Relaxed structures: InGaAl4As6

One point defect at a time was put into InGaAl4As6: Al vacancy (site 4 of 4); Ga vacancy; As-on-Ga antisite. The perfect cell has 48 atoms. Its lattice was held, and the atoms relaxed.

InGaAl4As6 (P3m1), relaxed in PBEsol (GPAW):
{"group": "P3m1", "cell": {"a": 4.054, "c": 20.041}, "sites": [["Al", "1b", "1/3", "2/3", 0.6693], ["Al", "1c", "2/3", "1/3", 0.1611], ["Al", "1c", "2/3", "1/3", 0.506], ["Al", "1c", "2/3", "1/3", 0.833], ["As", "1b", "1/3", "2/3", 0.2007], ["As", "1b", "1/3", "2/3", 0.546], ["As", "1b", "1/3", "2/3", 0.873], ["As", "1c", "2/3", "1/3", 0.0377], ["As", "1c", "2/3", "1/3", 0.3835], ["As", "1c", "2/3", "1/3", 0.7097], ["Ga", "1b", "1/3", "2/3", 0.9964], ["In", "1b", "1/3", "2/3", 0.3317]]}

InGaAl4As6 (P3m1), relaxed in LDA (our DFT code):
{"group": "P3m1", "cell": {"a": 4.011, "c": 19.84}, "sites": [["Al", "1b", "1/3", "2/3", 0.3305], ["Al", "1c", "2/3", "1/3", 0.1666], ["Al", "1c", "2/3", "1/3", 0.494], ["Al", "1c", "2/3", "1/3", 0.8393], ["As", "1b", "1/3", "2/3", 0.1265], ["As", "1b", "1/3", "2/3", 0.4538], ["As", "1b", "1/3", "2/3", 0.7997], ["As", "1c", "2/3", "1/3", 0.2899], ["As", "1c", "2/3", "1/3", 0.6164], ["As", "1c", "2/3", "1/3", 0.9629], ["Ga", "1b", "1/3", "2/3", 0.0036], ["In", "1b", "1/3", "2/3", 0.6686]]}

A neutral Al vacancy (site 4 of 4) in InGaAl4As6 (P3m1), 48-atom cell, spin-polarized, relaxed in r2SCAN (our DFT code):
{"group": "P3m1", "cell": {"a": 8.102, "c": 20.05}, "sites": [["Al", "1a", 0, 0, 0.5061], ["Al", "1a", 0, 0, 0.8341], ["Al", "1b", "1/3", "2/3", 0.6702], ["Al", "3d", 0.0001, 0.5, 0.5061], ["Al", "3d", 0.0001, 0.5001, 0.8341], ["Al", "3d", 0.3333, 0.1666, 0.67], ["Al", "3d", 0.5017, 0.0034, 0.1622], ["As", "1a", 0, 0, 0.0367], ["As", "1a", 0, 0, 0.3837], ["As", "1a", 0, 0, 0.7106], ["As", "1b", "1/3", "2/3", 0.1996], ["As", "1b", "1/3", "2/3", 0.5466], ["As", "1b", "1/3", "2/3", 0.8737], ["As", "3d", 0.0009, 0.5004, 0.0385], ["As", "3d", 0.3204, 0.1602, 0.1971], ["As", "3d", 0.333, 0.1665, 0.8742], ["As", "3d", 0.3333, 0.1667, 0.5465], ["As", "3d", 0.5001, 0.0002, 0.7106], ["As", "3d", 0.5009, 0.0017, 0.3836], ["Ga", "1b", "1/3", "2/3", 0.997], ["Ga", "3d", 0.3353, 0.1676, 0.9982], ["In", "1b", "1/3", "2/3", 0.3302], ["In", "3d", 0.3333, 0.1667, 0.3265]]}

A neutral Al vacancy (site 4 of 4) in InGaAl4As6 (P3m1), 48-atom cell, spin-polarized, relaxed in PBEsol (GPAW):
{"group": "P3m1", "cell": {"a": 8.108, "c": 20.041}, "sites": [["Al", "1b", "1/3", "2/3", 0.5056], ["Al", "1b", "1/3", "2/3", 0.8338], ["Al", "1c", "2/3", "1/3", 0.6703], ["Al", "3d", 0.1664, 0.3329, 0.67], ["Al", "3d", 0.3276, 0.1638, 0.1626], ["Al", "3d", 0.3332, 0.1666, 0.5051], ["Al", "3d", 0.3332, 0.1666, 0.8352], ["As", "1b", "1/3", "2/3", 0.0518], ["As", "1b", "1/3", "2/3", 0.3825], ["As", "1b", "1/3", "2/3", 0.71], ["As", "1c", "2/3", "1/3", 0.1989], ["As", "1c", "2/3", "1/3", 0.5458], ["As", "1c", "2/3", "1/3", 0.8744], ["As", "3d", 0.1665, 0.333, 0.5459], ["As", "3d", 0.1675, 0.335, 0.8751], ["As", "3d", 0.179, 0.358, 0.1945], ["As", "3d", 0.3304, 0.1652, 0.3818], ["As", "3d", 0.3327, 0.1664, 0.0388], ["As", "3d", 0.3331, 0.1666, 0.7109], ["Ga", "1c", "2/3", "1/3", 0.9985], ["Ga", "3d", 0.1709, 0.3418, 0.9999], ["In", "1c", "2/3", "1/3", 0.329], ["In", "3d", 0.1673, 0.3346, 0.324]]}

A neutral Al vacancy (site 4 of 4) in InGaAl4As6 (P3m1), 48-atom cell, spin-polarized, relaxed in LDA (our DFT code):
{"group": "P3m1", "cell": {"a": 8.022, "c": 19.84}, "sites": [["Al", "1a", 0, 0, 0.5058], ["Al", "1a", 0, 0, 0.8343], ["Al", "1b", "1/3", "2/3", 0.6704], ["Al", "3d", 0.3338, 0.1669, 0.6702], ["Al", "3d", 0.5001, 0.0001, 0.8355], ["Al", "3d", 0.5001, 0.0002, 0.5051], ["Al", "3d", 0.503, 0.006, 0.1623], ["As", "1a", 0, 0, 0.0508], ["As", "1a", 0, 0, 0.3827], ["As", "1a", 0, 0, 0.7103], ["As", "1b", "1/3", "2/3", 0.1986], ["As", "1b", "1/3", "2/3", 0.5459], ["As", "1b", "1/3", "2/3", 0.875], ["As", "3d", 0.3066, 0.1533, 0.194], ["As", "3d", 0.3318, 0.1659, 0.8755], ["As", "3d", 0.3337, 0.1668, 0.5461], ["As", "3d", 0.5001, 0.0002, 0.7112], ["As", "3d", 0.5003, 0.0006, 0.0383], ["As", "3d", 0.5016, 0.0032, 0.3818], ["Ga", "1b", "1/3", "2/3", 0.9986], ["Ga", "3d", 0.3249, 0.1625, 0.9998], ["In", "1b", "1/3", "2/3", 0.3287], ["In", "3d", 0.3317, 0.1658, 0.3236]]}

A neutral Ga vacancy in InGaAl4As6 (P3m1), 48-atom cell, spin-polarized, relaxed in r2SCAN (our DFT code):
{"group": "P3m1", "cell": {"a": 8.102, "c": 20.05}, "sites": [["Al", "1a", 0, 0, 0.6707], ["Al", "1c", "2/3", "1/3", 0.1596], ["Al", "1c", "2/3", "1/3", 0.5072], ["Al", "1c", "2/3", "1/3", 0.8339], ["Al", "3d", 0.1665, 0.3331, 0.5068], ["Al", "3d", 0.1672, 0.3344, 0.1575], ["Al", "3d", 0.1675, 0.3351, 0.8351], ["Al", "3d", 0.5, 0, 0.6706], ["As", "1a", 0, 0, 0.1987], ["As", "1a", 0, 0, 0.5471], ["As", "1a", 0, 0, 0.8718], ["As", "1c", "2/3", "1/3", 0.0367], ["As", "1c", "2/3", "1/3", 0.3846], ["As", "1c", "2/3", "1/3", 0.7105], ["As", "3d", 0.0001, 0.5, 0.1994], ["As", "3d", 0.0003, 0.5001, 0.547], ["As", "3d", 0.1624, 0.3249, 0.035], ["As", "3d", 0.1664, 0.3328, 0.3843], ["As", "3d", 0.1665, 0.3329, 0.711], ["As", "3d", 0.5004, 0.0008, 0.8741], ["Ga", "3d", 0.003, 0.5015, 0.9972], ["In", "1a", 0, 0, 0.3295], ["In", "3d", 0.5001, 0.0001, 0.3305]]}

A neutral Ga vacancy in InGaAl4As6 (P3m1), 48-atom cell, spin-polarized, relaxed in PBEsol (GPAW):
{"group": "P3m1", "cell": {"a": 8.108, "c": 20.041}, "sites": [["Al", "1a", 0, 0, 0.6708], ["Al", "1c", "2/3", "1/3", 0.1588], ["Al", "1c", "2/3", "1/3", 0.5074], ["Al", "1c", "2/3", "1/3", 0.835], ["Al", "3d", 0.0004, 0.5002, 0.6717], ["Al", "3d", 0.1628, 0.3256, 0.8365], ["Al", "3d", 0.1666, 0.3331, 0.1561], ["Al", "3d", 0.1668, 0.3336, 0.5069], ["As", "1a", 0, 0, 0.1989], ["As", "1a", 0, 0, 0.5467], ["As", "1a", 0, 0, 0.884], ["As", "1c", "2/3", "1/3", 0.036], ["As", "1c", "2/3", "1/3", 0.3837], ["As", "1c", "2/3", "1/3", 0.711], ["As", "3d", 0.0003, 0.5001, 0.5473], ["As", "3d", 0.0008, 0.5004, 0.8734], ["As", "3d", 0.0008, 0.5004, 0.1985], ["As", "3d", 0.1573, 0.3146, 0.033], ["As", "3d", 0.166, 0.3319, 0.7117], ["As", "3d", 0.1667, 0.3335, 0.3836], ["Ga", "3d", 0.0045, 0.5023, 0.9969], ["In", "1a", 0, 0, 0.3291], ["In", "3d", 0.5, 0.0001, 0.3291]]}

A neutral Ga vacancy in InGaAl4As6 (P3m1), 48-atom cell, spin-polarized, relaxed in LDA (our DFT code):
{"group": "P3m1", "cell": {"a": 8.022, "c": 19.84}, "sites": [["Al", "1a", 0, 0, 0.671], ["Al", "1c", "2/3", "1/3", 0.1583], ["Al", "1c", "2/3", "1/3", 0.5076], ["Al", "1c", "2/3", "1/3", 0.8352], ["Al", "3d", 0.0006, 0.5003, 0.6721], ["Al", "3d", 0.1621, 0.3242, 0.8371], ["Al", "3d", 0.1666, 0.3332, 0.1556], ["Al", "3d", 0.1668, 0.3336, 0.507], ["As", "1a", 0, 0, 0.1983], ["As", "1a", 0, 0, 0.5468], ["As", "1a", 0, 0, 0.8861], ["As", "1c", "2/3", "1/3", 0.0353], ["As", "1c", "2/3", "1/3", 0.3839], ["As", "1c", "2/3", "1/3", 0.7112], ["As", "3d", 0.0004, 0.5002, 0.5475], ["As", "3d", 0.0008, 0.5004, 0.1981], ["As", "3d", 0.0008, 0.5004, 0.8736], ["As", "3d", 0.1585, 0.317, 0.0324], ["As", "3d", 0.1659, 0.3318, 0.7122], ["As", "3d", 0.1667, 0.3334, 0.3837], ["Ga", "3d", 0.004, 0.502, 0.9965], ["In", "1a", 0, 0, 0.3287], ["In", "3d", 0.5001, 0.0001, 0.3288]]}

A neutral As-on-Ga antisite in InGaAl4As6 (P3m1), 48-atom cell, spin-polarized, relaxed in r2SCAN (our DFT code):
{"group": "P3m1", "cell": {"a": 8.102, "c": 20.05}, "sites": [["Al", "1a", 0, 0, 0.6698], ["Al", "1c", "2/3", "1/3", 0.1614], ["Al", "1c", "2/3", "1/3", 0.5066], ["Al", "1c", "2/3", "1/3", 0.8323], ["Al", "3d", 0.0001, 0.5, 0.6686], ["Al", "3d", 0.1663, 0.3326, 0.5062], ["Al", "3d", 0.1676, 0.3352, 0.832], ["Al", "3d", 0.1683, 0.3366, 0.1619], ["As", "1a", 0, 0, 0.1988], ["As", "1a", 0, 0, 0.5467], ["As", "1a", 0, 0, 0.8671], ["As", "1a", 0, 0, 0.9974], ["As", "1c", "2/3", "1/3", 0.0377], ["As", "1c", "2/3", "1/3", 0.3849], ["As", "1c", "2/3", "1/3", 0.7093], ["As", "3d", 0.0002, 0.5001, 0.5459], ["As", "3d", 0.166, 0.3321, 0.3842], ["As", "3d", 0.1672, 0.3344, 0.7091], ["As", "3d", 0.1749, 0.3499, 0.0395], ["As", "3d", 0.5001, 0.0003, 0.8728], ["As", "3d", 0.5006, 0.0012, 0.2014], ["Ga", "3d", 0.5008, 0.0016, 0.9954], ["In", "1a", 0, 0, 0.3306], ["In", "3d", 0.5002, 0.0004, 0.3327]]}

A neutral As-on-Ga antisite in InGaAl4As6 (P3m1), 48-atom cell, spin-polarized, relaxed in PBEsol (GPAW):
{"group": "P3m1", "cell": {"a": 8.108, "c": 20.041}, "sites": [["Al", "1a", 0, 0, 0.6695], ["Al", "1c", "2/3", "1/3", 0.1619], ["Al", "1c", "2/3", "1/3", 0.5065], ["Al", "1c", "2/3", "1/3", 0.8317], ["Al", "3d", 0.0004, 0.5002, 0.6689], ["Al", "3d", 0.1664, 0.3327, 0.5059], ["Al", "3d", 0.1676, 0.3352, 0.8325], ["Al", "3d", 0.1683, 0.3366, 0.162], ["As", "1a", 0, 0, 0.1989], ["As", "1a", 0, 0, 0.5463], ["As", "1a", 0, 0, 0.8701], ["As", "1a", 0, 0, 0.9991], ["As", "1c", "2/3", "1/3", 0.0381], ["As", "1c", "2/3", "1/3", 0.3843], ["As", "1c", "2/3", "1/3", 0.7088], ["As", "3d", 0.0005, 0.5002, 0.5458], ["As", "3d", 0.1659, 0.3319, 0.3835], ["As", "3d", 0.1667, 0.3335, 0.7094], ["As", "3d", 0.1748, 0.3495, 0.039], ["As", "3d", 0.5004, 0.0008, 0.8722], ["As", "3d", 0.5006, 0.0011, 0.2017], ["Ga", "3d", 0.5018, 0.0036, 0.9953], ["In", "1a", 0, 0, 0.3303], ["In", "3d", 0.5001, 0.0002, 0.3326]]}

A neutral As-on-Ga antisite in InGaAl4As6 (P3m1), 48-atom cell, spin-polarized, relaxed in LDA (our DFT code):
{"group": "P3m1", "cell": {"a": 8.022, "c": 19.84}, "sites": [["Al", "1a", 0, 0, 0.6697], ["Al", "1c", "2/3", "1/3", 0.1613], ["Al", "1c", "2/3", "1/3", 0.5066], ["Al", "1c", "2/3", "1/3", 0.832], ["Al", "3d", 0.0005, 0.5002, 0.6691], ["Al", "3d", 0.1664, 0.3327, 0.5059], ["Al", "3d", 0.1677, 0.3354, 0.8331], ["Al", "3d", 0.1684, 0.3369, 0.1615], ["As", "1a", 0, 0, 0.1981], ["As", "1a", 0, 0, 0.5465], ["As", "1a", 0, 0, 0.871], ["As", "1a", 0, 0, 0.9996], ["As", "1c", "2/3", "1/3", 0.0374], ["As", "1c", "2/3", "1/3", 0.3845], ["As", "1c", "2/3", "1/3", 0.7091], ["As", "3d", 0.0006, 0.5003, 0.546], ["As", "3d", 0.1658, 0.3317, 0.3835], ["As", "3d", 0.1667, 0.3333, 0.7099], ["As", "3d", 0.1759, 0.3518, 0.0384], ["As", "3d", 0.5005, 0.001, 0.8728], ["As", "3d", 0.5006, 0.0012, 0.2013], ["Ga", "3d", 0.5019, 0.0039, 0.9951], ["In", "1a", 0, 0, 0.3296], ["In", "3d", 0.5001, 0.0002, 0.3323]]}
